Relaxed structures: Cd2SSe

A uniaxial stress strained Cd2SSe along [001]. Positive strain is tensile. The atoms and the rest of the lattice relaxed, so that the only stress is the imposed one.

Cd2SSe (P-4m2), relaxed in AM05 (Quantum ESPRESSO):
{"group": "P-4m2", "cell": {"a": 4.222, "c": 5.967}, "sites": [["Cd", "2g", 0, 0.5, 0.238], ["S", "1b", 0.5, 0.5, 0], ["Se", "1d", 0, 0, 0.5]]}

Cd2SSe (P-4m2), relaxed in rev-vdW-DF2 (CP2K):
{"group": "P-4m2", "cell": {"a": 4.28, "c": 6.047}, "sites": [["Cd", "2g", 0, 0.5, 0.2375], ["S", "1b", 0.5, 0.5, 0], ["Se", "1d", 0, 0, 0.5]]}

Cd2SSe (P-4m2), -1% uniaxial strain along [001], relaxed in PBEsol (VASP):
{"group": "P-4m2", "cell": {"a": 4.234, "c": 5.897}, "sites": [["Cd", "2g", 0, 0.5, 0.2376], ["S", "1b", 0.5, 0.5, 0], ["Se", "1d", 0, 0, 0.5]]}

Cd2SSe (P-4m2), -1% uniaxial strain along [001], relaxed in AM05 (Quantum ESPRESSO):
{"group": "P-4m2", "cell": {"a": 4.24, "c": 5.907}, "sites": [["Cd", "2g", 0, 0.5, 0.2378], ["S", "1b", 0.5, 0.5, 0], ["Se", "1d", 0, 0, 0.5]]}

Cd2SSe (P-4m2), -1% uniaxial strain along [001], relaxed in rev-vdW-DF2 (CP2K):
{"group": "P-4m2", "cell": {"a": 4.298, "c": 5.987}, "sites": [["Cd", "2g", 0, 0.5, 0.2373], ["S", "1b", 0.5, 0.5, 0], ["Se", "1d", 0, 0, 0.5]]}

Cd2SSe (P-4m2), +1% uniaxial strain along [001], relaxed in PBEsol (VASP):
{"group": "P-4m2", "cell": {"a": 4.199, "c": 6.017}, "sites": [["Cd", "2g", 0, 0.5, 0.2379], ["S", "1b", 0.5, 0.5, 0], ["Se", "1d", 0, 0, 0.5]]}

Cd2SSe (P-4m2), +1% uniaxial strain along [001], relaxed in AM05 (Quantum ESPRESSO):
{"group": "P-4m2", "cell": {"a": 4.205, "c": 6.026}, "sites": [["Cd", "2g", 0, 0.5, 0.2381], ["S", "1b", 0.5, 0.5, 0], ["Se", "1d", 0, 0, 0.5]]}

Cd2SSe (P-4m2), +1% uniaxial strain along [001], relaxed in rev-vdW-DF2 (CP2K):
{"group": "P-4m2", "cell": {"a": 4.262, "c": 6.108}, "sites": [["Cd", "2g", 0, 0.5, 0.2377], ["S", "1b", 0.5, 0.5, 0], ["Se", "1d", 0, 0, 0.5]]}

Cd2SSe (P-4m2), +2% uniaxial strain along [001], relaxed in PBEsol (VASP):
{"group": "P-4m2", "cell": {"a": 4.181, "c": 6.076}, "sites": [["Cd", "2g", 0, 0.5, 0.2381], ["S", "1b", 0.5, 0.5, 0], ["Se", "1d", 0, 0, 0.5]]}

Cd2SSe (P-4m2), +2% uniaxial strain along [001], relaxed in AM05 (Quantum ESPRESSO):
{"group": "P-4m2", "cell": {"a": 4.188, "c": 6.086}, "sites": [["Cd", "2g", 0, 0.5, 0.2383], ["S", "1b", 0.5, 0.5, 0], ["Se", "1d", 0, 0, 0.5]]}

Cd2SSe (P-4m2), +2% uniaxial strain along [001], relaxed in rev-vdW-DF2 (CP2K):
{"group": "P-4m2", "cell": {"a": 4.244, "c": 6.168}, "sites": [["Cd", "2g", 0, 0.5, 0.2379], ["S", "1b", 0.5, 0.5, 0], ["Se", "1d", 0, 0, 0.5]]}

Cd2SSe (P-4m2), +2% uniaxial strain along [001], other dimensions held, relaxed in PBEsol (VASP):
{"group": "P-4m2", "cell": {"a": 4.216, "c": 6.076}, "sites": [["Cd", "2g", 0, 0.5, 0.2381], ["S", "1b", 0.5, 0.5, 0], ["Se", "1d", 0, 0, 0.5]]}

Cd2SSe (P-4m2), +2% uniaxial strain along [001], other dimensions held, relaxed in AM05 (Quantum ESPRESSO):
{"group": "P-4m2", "cell": {"a": 4.222, "c": 6.086}, "sites": [["Cd", "2g", 0, 0.5, 0.2383], ["S", "1b", 0.5, 0.5, 0], ["Se", "1d", 0, 0, 0.5]]}

Cd2SSe (P-4m2), +2% uniaxial strain along [001], other dimensions held, relaxed in rev-vdW-DF2 (CP2K):
{"group": "P-4m2", "cell": {"a": 4.28, "c": 6.168}, "sites": [["Cd", "2g", 0, 0.5, 0.2379], ["S", "1b", 0.5, 0.5, 0], ["Se", "1d", 0, 0, 0.5]]}
